Relaxed structures: RbKSb2S4

Films of RbKSb2S4 with (100) faces were cut to different thicknesses. Each has the bulk's composition, and bare surfaces. Indices refer to the conventional cell of the ordered crystal (C2). The in-plane lattice was held at the bulk's, and all atoms relaxed.

RbKSb2S4 (C2), relaxed in r2SCAN+D3(BJ):
{"group": "C2", "cell": {"a": 8.983, "b": 9.19, "c": 6.865, "beta": 121.41}, "sites": [["K", "2b", 0, 0.7164, 0.5], ["Rb", "2a", 0, 0.0002, 0], ["S", "4c", 0.1987, 0.4308, 0.4675], ["S", "4c", 0.2002, 0.2871, 0.9709], ["Sb", "2a", 0, 0.4514, 0], ["Sb", "2b", 0, 0.2665, 0.5]]}

The (100) surface of RbKSb2S4 (C2), 7.6 Å film, relaxed in HSE06:
16
Lattice="6.8988 0 0 0 9.732 0 0 0 19.8688" pbc="T T F"
S 0.791 7.998 7.133
S 4.256 8.863 7.166
Rb 2.745 5.398 7.749
K 6.156 1.504 8.039
Sb 5.691 7.547 8.678
Sb 2.25 9.195 8.718
S 0.335 4.167 9.549
S 3.78 2.726 9.622
S 3.15 7.592 10.247
S 6.594 9.033 10.32
Sb 1.239 2.681 11.191
Sb 4.68 4.329 11.151
K 0.773 6.37 11.83
Rb 4.185 0.532 12.12
S 6.139 3.132 12.736
S 2.674 3.997 12.703

The (100) surface of RbKSb2S4 (C2), 7.6 Å film, relaxed in PBEsol:
16
Lattice="6.8581 0 0 0 9.3379 0 0 0 19.8688" pbc="T T F"
S 0.728 7.728 7.197
S 4.175 8.444 7.222
Rb 2.711 5.219 7.703
K 6.106 1.411 7.966
Sb 5.618 7.183 8.791
Sb 2.198 8.877 8.823
S 3.731 2.572 9.538
S 0.303 4.046 9.472
S 3.158 7.241 10.331
S 6.586 8.715 10.397
Sb 4.691 4.208 11.046
Sb 1.271 2.514 11.078
K 0.783 6.08 11.902
Rb 4.178 0.55 12.166
S 2.714 3.775 12.647
S 6.161 3.059 12.672

The (100) surface of RbKSb2S4 (C2), 7.6 Å film, relaxed in r2SCAN:
16
Lattice="6.9002 0 0 0 9.5233 0 0 0 19.8688" pbc="T T F"
S 0.752 7.844 7.131
S 4.22 8.658 7.162
Rb 2.762 5.282 7.693
K 6.174 1.467 7.986
Sb 5.666 7.357 8.701
Sb 2.224 9.027 8.735
S 0.356 4.097 9.528
S 3.804 2.65 9.602
S 3.127 7.411 10.267
S 6.575 8.858 10.341
Sb 4.707 4.265 11.133
Sb 1.265 2.595 11.167
K 0.757 6.228 11.883
Rb 4.169 0.52 12.176
S 6.179 3.083 12.738
S 2.711 3.896 12.707

The (100) surface of RbKSb2S4 (C2), 7.6 Å film, relaxed in r2SCAN+D3(BJ):
16
Lattice="6.862 0 0 0 9.2169 0 0 0 19.8688" pbc="T T F"
S 0.716 7.592 7.111
S 4.166 8.378 7.139
Rb 2.74 5.068 7.639
K 6.136 1.457 7.931
Sb 5.609 7.084 8.692
Sb 2.187 8.773 8.718
S 0.37 3.985 9.549
S 3.798 2.551 9.623
S 3.094 7.159 10.246
S 6.523 8.594 10.32
Sb 1.283 2.476 11.176
Sb 4.705 4.165 11.15
K 0.757 6.066 11.938
Rb 4.153 0.46 12.23
S 2.726 3.77 12.729
S 6.177 2.984 12.758

The (100) surface of RbKSb2S4 (C2), 11.4 Å film, relaxed in HSE06:
24
Lattice="6.8988 0 0 0 9.732 0 0 0 23.6629" pbc="T T F"
S 1.199 7.815 6.502
S 4.656 9.128 6.595
Rb 2.332 5.085 7.979
Sb 5.966 7.599 7.954
Sb 2.501 9.157 8.065
K 5.792 1.785 8.328
S 3.453 7.57 9.588
S 0.037 9.002 9.643
S 3.469 2.845 10.298
S 0.02 4.157 10.294
Sb 1.17 2.67 11.831
Sb 4.62 4.339 11.831
K 1.17 6.949 11.831
Rb 4.62 9.683 11.831
S 5.77 2.845 13.365
S 2.321 4.157 13.369
S 2.304 9.002 14.02
S 5.787 7.57 14.075
K 3.447 1.785 15.335
Sb 6.739 9.157 15.598
Rb 0.009 5.085 15.684
Sb 3.274 7.599 15.709
S 4.583 9.128 17.068
S 1.142 7.815 17.161

The (100) surface of RbKSb2S4 (C2), 11.4 Å film, relaxed in PBEsol:
24
Lattice="6.8581 0 0 0 9.3379 0 0 0 23.6629" pbc="T T F"
S 1.247 7.572 6.613
S 4.69 8.673 6.689
Rb 2.307 4.834 7.983
Sb 6.012 7.252 8.151
Sb 2.575 8.805 8.24
K 5.751 1.758 8.331
S 3.54 7.13 9.715
S 0.143 8.757 9.784
S 3.439 2.723 10.285
S 0.011 4.026 10.278
Sb 1.164 2.513 11.831
Sb 4.593 4.245 11.831
K 1.164 6.622 11.831
Rb 4.593 9.335 11.831
S 5.746 2.723 13.378
S 2.316 4.026 13.385
S 5.645 7.13 13.948
S 2.184 8.757 13.879
K 3.434 1.758 15.332
Sb 6.61 8.805 15.423
Sb 3.173 7.252 15.512
Rb 0.02 4.834 15.68
S 1.08 7.572 17.05
S 4.495 8.673 16.974

The (100) surface of RbKSb2S4 (C2), 11.4 Å film, relaxed in r2SCAN:
24
Lattice="6.9002 0 0 0 9.5233 0 0 0 23.6629" pbc="T T F"
S 1.198 7.69 6.503
S 4.656 8.901 6.595
Rb 2.319 4.935 7.925
Sb 5.974 7.399 7.987
Sb 2.509 8.988 8.106
K 5.785 1.775 8.3
S 3.465 7.365 9.614
S 0.051 8.826 9.674
S 3.473 2.792 10.286
S 0.023 4.085 10.281
Sb 1.171 2.585 11.831
Sb 4.621 4.301 11.831
K 1.171 6.77 11.831
Rb 4.621 9.5 11.831
S 5.769 2.792 13.377
S 2.318 4.085 13.382
S 5.776 7.365 14.049
S 2.291 8.826 13.989
K 3.456 1.775 15.363
Sb 6.733 8.988 15.557
Rb 0.022 4.935 15.738
Sb 3.267 7.399 15.676
S 4.585 8.901 17.068
S 1.143 7.69 17.16

The (100) surface of RbKSb2S4 (C2), 11.4 Å film, relaxed in r2SCAN+D3(BJ):
24
Lattice="6.862 0 0 0 9.2169 0 0 0 23.6629" pbc="T T F"
S 1.159 7.453 6.508
S 4.599 8.603 6.594
Rb 2.295 4.707 7.881
Sb 5.912 7.118 8.006
Sb 2.467 8.734 8.12
K 5.736 1.776 8.266
S 3.43 7.101 9.615
S 0.035 8.56 9.678
S 3.451 2.703 10.289
S 0.023 3.973 10.282
Sb 1.164 2.467 11.831
Sb 4.595 4.217 11.831
K 1.164 6.563 11.831
Rb 4.595 9.183 11.831
S 5.739 2.703 13.374
S 2.305 3.973 13.381
S 5.761 7.101 14.048
S 2.293 8.56 13.985
K 3.455 1.776 15.397
Sb 6.723 8.734 15.543
Sb 3.278 7.118 15.657
Rb 0.034 4.707 15.782
S 4.591 8.603 17.069
S 1.169 7.453 17.154

The (100) surface of RbKSb2S4 (C2), 15.2 Å film, relaxed in HSE06:
32
Lattice="6.8988 0 0 0 9.732 0 0 0 27.4571" pbc="T T F"
S 1.038 7.879 6.696
S 4.501 9.032 6.774
Rb 2.503 5.154 7.848
K 5.953 1.734 8.194
Sb 5.862 7.577 8.19
Sb 2.403 9.161 8.272
S 3.307 7.544 9.789
S 6.776 9.03 9.86
S 3.594 2.799 10.002
S 0.144 4.196 10.018
Sb 4.652 4.326 11.533
Sb 1.188 2.676 11.573
Rb 4.385 0.057 11.946
K 1.021 6.899 11.903
S 5.889 2.881 13.071
S 2.457 4.118 13.075
S 5.661 7.747 14.386
S 2.194 8.984 14.382
Rb 0.266 4.923 15.511
K 3.629 2.033 15.554
Sb 3.463 7.542 15.884
Sb 6.897 9.192 15.924
S 4.506 9.062 17.439
S 1.057 7.665 17.455
S 4.774 4.164 17.598
S 1.344 2.678 17.668
Sb 2.247 4.295 19.185
Sb 5.687 2.711 19.267
K 5.597 6.6 19.263
Rb 2.148 0.288 19.609
S 0.149 4.166 20.683
S 3.613 3.014 20.761

The (100) surface of RbKSb2S4 (C2), 15.2 Å film, relaxed in PBEsol:
32
Lattice="6.8581 0 0 0 9.3379 0 0 0 27.4571" pbc="T T F"
S 0.973 7.68 6.924
S 4.425 8.521 6.98
Rb 2.543 4.995 7.82
K 5.962 1.63 8.151
Sb 5.828 7.212 8.512
Sb 2.394 8.822 8.568
S 3.579 2.634 9.916
S 0.158 4.092 9.93
S 3.317 7.111 10.03
S 6.764 8.783 10.109
Sb 4.622 4.22 11.44
Sb 1.183 2.512 11.476
K 0.963 6.573 12.034
Rb 4.291 0.111 12.054
S 5.902 2.817 13.023
S 2.496 3.906 13.028
S 5.579 7.486 14.434
S 2.128 8.575 14.429
K 3.66 1.904 15.423
Rb 0.332 4.78 15.403
Sb 3.44 7.181 15.981
Sb 0.001 8.888 16.017
S 4.717 4.114 17.348
S 1.306 2.442 17.427
S 1.044 7.303 17.541
S 4.466 8.761 17.527
Sb 5.653 2.543 18.945
Sb 2.23 4.153 18.889
K 5.519 6.299 19.306
Rb 2.08 0.327 19.637
S 3.65 3.011 20.533
S 0.199 3.852 20.477

The (100) surface of RbKSb2S4 (C2), 15.2 Å film, relaxed in r2SCAN:
32
Lattice="6.9002 0 0 0 9.5233 0 0 0 27.4571" pbc="T T F"
S 0.964 7.779 6.774
S 4.432 8.786 6.849
Rb 2.564 5.068 7.769
K 6.026 1.676 8.135
Sb 5.817 7.373 8.308
Sb 2.36 8.998 8.391
S 3.669 2.747 9.945
S 3.264 7.342 9.886
S 0.22 4.122 9.968
S 6.733 8.852 9.969
Sb 1.252 2.582 11.528
Sb 4.718 4.276 11.496
Rb 4.315 0.097 11.997
K 0.967 6.706 11.972
S 5.971 2.826 13.049
S 2.541 4.01 13.058
S 5.581 7.588 14.408
S 2.111 8.772 14.399
K 3.684 1.944 15.485
Rb 0.337 4.858 15.46
Sb 3.399 7.344 15.929
Sb 6.834 9.038 15.961
S 4.819 4.09 17.488
S 0.983 7.508 17.512
S 4.431 8.883 17.489
S 1.388 2.581 17.571
Sb 5.735 2.611 19.149
Sb 2.292 4.236 19.066
K 5.525 6.437 19.322
Rb 2.088 0.306 19.688
S 0.22 4.025 20.608
S 3.688 3.017 20.683

The (100) surface of RbKSb2S4 (C2), 15.2 Å film, relaxed in r2SCAN+D3(BJ):
32
Lattice="6.862 0 0 0 9.2169 0 0 0 27.4571" pbc="T T F"
S 0.872 7.573 6.86
S 4.323 8.461 6.927
Rb 2.571 4.9 7.717
K 6.016 1.629 8.086
Sb 5.724 7.093 8.418
Sb 2.289 8.743 8.496
S 3.685 2.66 9.924
S 0.257 4.002 9.948
S 3.19 7.066 9.966
S 6.642 8.596 10.056
Sb 1.278 2.458 11.503
Sb 4.724 4.186 11.48
K 0.906 6.477 12.04
Rb 4.235 0.105 12.05
S 5.99 2.736 13.031
S 2.581 3.876 13.042
S 5.498 7.344 14.426
S 2.045 8.485 14.415
K 3.72 1.869 15.417
Rb 0.391 4.713 15.407
Sb 3.348 7.067 15.954
Sb 6.764 8.794 15.977
S 4.846 3.987 17.402
S 1.436 2.458 17.491
S 0.94 7.268 17.533
S 4.368 8.61 17.509
Sb 5.764 2.485 19.039
Sb 2.337 4.135 18.961
K 5.472 6.237 19.371
Rb 2.055 0.292 19.74
S 0.303 3.853 20.53
S 3.754 2.964 20.597

The (100) surface of RbKSb2S4 (C2), 19.0 Å film, relaxed in HSE06:
40
Lattice="6.8988 0 0 0 9.732 0 0 0 31.2512" pbc="T T F"
S 1.085 7.845 6.518
S 4.545 9.107 6.609
Rb 2.35 5.11 7.876
Sb 5.87 7.594 7.983
Sb 2.407 9.168 8.087
K 5.819 1.78 8.228
S 3.35 7.575 9.608
S 6.827 9.004 9.671
S 3.482 2.843 10.129
S 0.036 4.172 10.154
Sb 1.138 2.675 11.707
Sb 4.597 4.327 11.675
Rb 4.492 0.026 11.808
K 1.1 6.925 11.801
S 5.774 2.831 13.199
S 2.341 4.149 13.219
S 5.783 7.656 14.107
S 2.318 9.029 14.129
K 3.48 2.056 15.626
Rb 0.031 4.89 15.626
Sb 3.48 7.525 15.626
Sb 0.031 9.153 15.626
S 1.178 7.656 17.145
S 4.642 9.029 17.123
S 4.62 4.149 18.033
S 1.187 2.831 18.052
Rb 2.468 0.026 19.443
Sb 5.823 2.675 19.544
K 5.861 6.925 19.45
Sb 2.363 4.327 19.576
S 3.479 2.843 21.123
S 0.026 4.172 21.097
S 3.611 7.575 21.643
S 0.133 9.004 21.58
K 1.142 1.78 23.023
Sb 4.554 9.168 23.164
Sb 1.091 7.594 23.268
Rb 4.611 5.11 23.375
S 2.416 9.107 24.643
S 5.875 7.845 24.734

The (100) surface of RbKSb2S4 (C2), 19.0 Å film, relaxed in PBEsol:
40
Lattice="6.8581 0 0 0 9.3379 0 0 0 31.2512" pbc="T T F"
S 1.132 7.629 6.717
S 4.581 8.627 6.793
Rb 2.367 4.886 7.904
K 5.823 1.733 8.263
Sb 5.933 7.242 8.278
Sb 2.496 8.816 8.358
S 3.447 7.119 9.82
S 0.047 8.766 9.904
S 3.468 2.699 10.123
S 0.051 4.065 10.152
Sb 1.138 2.519 11.707
Sb 4.573 4.226 11.675
Rb 4.463 0.058 11.889
K 1.113 6.61 11.91
S 5.771 2.732 13.223
S 2.367 3.976 13.257
S 5.734 7.325 14.093
S 2.29 8.677 14.119
K 3.46 1.984 15.626
Rb 0.031 4.667 15.626
Sb 3.46 7.159 15.626
Sb 0.031 8.832 15.626
S 4.629 8.677 17.132
S 1.186 7.325 17.158
S 1.149 2.732 18.028
S 4.553 3.976 17.994
K 5.807 6.61 19.341
Rb 2.457 0.058 19.362
Sb 5.782 2.519 19.545
Sb 2.347 4.226 19.576
S 3.451 2.699 21.128
S 0.01 4.065 21.099
S 0.015 8.766 21.348
S 3.473 7.119 21.431
Sb 4.424 8.816 22.893
K 1.096 1.733 22.988
Sb 0.987 7.242 22.973
Rb 4.553 4.886 23.347
S 5.788 7.629 24.534
S 2.339 8.627 24.458

The (100) surface of RbKSb2S4 (C2), 19.0 Å film, relaxed in r2SCAN:
40
Lattice="6.9002 0 0 0 9.5233 0 0 0 31.2512" pbc="T T F"
S 1.109 7.732 6.551
S 4.573 8.873 6.646
Rb 2.389 4.971 7.816
Sb 5.912 7.392 8.055
K 5.88 1.761 8.207
Sb 2.449 8.995 8.165
S 3.389 7.353 9.66
S 6.868 8.828 9.741
S 3.535 2.795 10.108
S 0.092 4.105 10.145
Sb 1.184 2.588 11.706
Sb 4.646 4.283 11.673
Rb 4.49 0.044 11.819
K 1.124 6.753 11.841
S 5.819 2.764 13.204
S 2.389 4.064 13.239
S 5.785 7.493 14.092
S 2.317 8.842 14.117
K 3.481 2.018 15.626
Rb 0.031 4.772 15.626
Sb 3.481 7.329 15.626
Sb 0.031 8.997 15.626
S 4.645 8.842 17.134
S 1.177 7.493 17.159
S 1.143 2.764 18.047
S 4.573 4.064 18.012
Rb 2.473 0.044 19.432
K 5.838 6.753 19.41
Sb 5.778 2.588 19.545
Sb 2.316 4.283 19.578
S 3.427 2.795 21.143
S 6.87 4.105 21.106
S 0.094 8.828 21.51
S 3.573 7.353 21.591
K 1.082 1.761 23.044
Sb 4.513 8.995 23.087
Sb 1.05 7.392 23.196
Rb 4.573 4.971 23.435
S 2.389 8.873 24.606
S 5.853 7.732 24.7

The (100) surface of RbKSb2S4 (C2), 19.0 Å film, relaxed in r2SCAN+D3(BJ):
40
Lattice="6.862 0 0 0 9.2169 0 0 0 31.2512" pbc="T T F"
S 1.085 7.506 6.581
S 4.534 8.576 6.676
Rb 2.388 4.752 7.775
Sb 5.872 7.113 8.103
K 5.871 1.754 8.19
Sb 2.431 8.739 8.209
S 3.368 7.072 9.681
S 6.831 8.562 9.776
S 3.544 2.711 10.118
S 0.124 3.993 10.163
Sb 1.209 2.468 11.721
Sb 4.655 4.192 11.687
Rb 4.453 0.023 11.832
K 1.125 6.55 11.876
S 5.817 2.655 13.209
S 2.409 3.947 13.257
S 5.751 7.244 14.094
S 2.301 8.573 14.121
K 3.462 1.983 15.626
Rb 0.031 4.579 15.626
Sb 3.462 7.054 15.626
Sb 0.031 8.754 15.626
S 4.623 8.573 17.13
S 1.173 7.244 17.157
S 1.106 2.655 18.042
S 4.515 3.947 17.995
Rb 2.471 0.023 19.419
K 5.799 6.55 19.375
Sb 5.714 2.468 19.531
Sb 2.268 4.192 19.564
S 3.38 2.711 21.133
S 6.8 3.993 21.088
S 0.093 8.562 21.475
S 3.555 7.072 21.57
Sb 4.493 8.739 23.042
K 1.053 1.754 23.061
Sb 1.052 7.113 23.149
Rb 4.535 4.752 23.476
S 2.39 8.576 24.575
S 5.838 7.506 24.67
